Computed properties of Hf2PtS4Se2 (P3m1)

The starting structure is that of HfS2 (P-3m1), with 1/3 of the Hf replaced by Pt and 1/3 of the S replaced by Se in one ordered arrangement.

Structure relaxed by r2SCAN+D3(BJ) in our DFT code. Relaxed separately: rVV10 (our DFT code), the machine-learned potential PET-OMat-S+D3(BJ) and LDA (GPAW).

Computing times, on virtual CPUs of a shared AMD EPYC server
Method | k-points | One run
r2SCAN+D3(BJ) (our DFT code) | 8×8×2 | 46 s on 1 CPU
r2SCAN+D3(BJ) (GPAW) | 8×8×2 | not given
rVV10 (our DFT code) | 8×8×2 | 35 s on 1 CPU
LDA (GPAW) | 8×8×2 | not given
r2SCAN+rVV10 (VASP) | 8×8×2 | not given
DD-r2SCANH (VASP) | 5×5×1 | not given
HSE06+D3(BJ) (our DFT code) | 4×4×1 | 60 s on 1 CPU
HSE06+D3(BJ) (VASP) | 4×4×1 | not given
PET-OMat-S+D3(BJ) | n/a | under 1 s on 1 CPU
One run is the wall time to compute the 9-atom cell from scratch, at fixed geometry with those k-points, plus any analysis of its bands, orbitals and charges, which differs between methods. One run of DD-r2SCANH (VASP) leaves out the run for its permittivity. Semilocal runs correct the energies, forces and stresses of HSE06+D3(BJ) (our DFT code) and HSE06+D3(BJ) (VASP) for a coarse k-mesh, and a single run's time leaves them out.

The formation energy's elemental references include the S8 molecule.

The crystal is trigonal (P3m1). Its primitive cell in fractional coordinates:
a, b, c = 3.644, 3.644, 17.336 Å; α, β, γ = 90°, 90°, 120°
S 0.6667 0.3333 0.7604
S 0.3333 0.6667 0.9261
S 0.6667 0.3333 0.4096
S 0.3333 0.6667 0.2447
Se 0.3333 0.6667 0.5857
Se 0.6667 0.3333 0.0714
Hf 0 0 0.6795
Hf 0 0 0.3275
Pt 0 0 0.9952

Pt has 3 S at 2.42 and 3 Se at 2.48 Å.

At 0 K, rVV10 finds no imaginary vibration at the zone centre.

Property | Method and value
Formation energy (eV/atom) | r2SCAN+D3(BJ) gives −1.356, rVV10 gives −1.187, PET-OMat-S+D3(BJ) gives −1.207, LDA gives −1.222
Bulk modulus (GPa) | rVV10 gives 41, PET-OMat-S+D3(BJ) gives 43
Shear modulus (GPa) | rVV10 gives 26, PET-OMat-S+D3(BJ) gives 29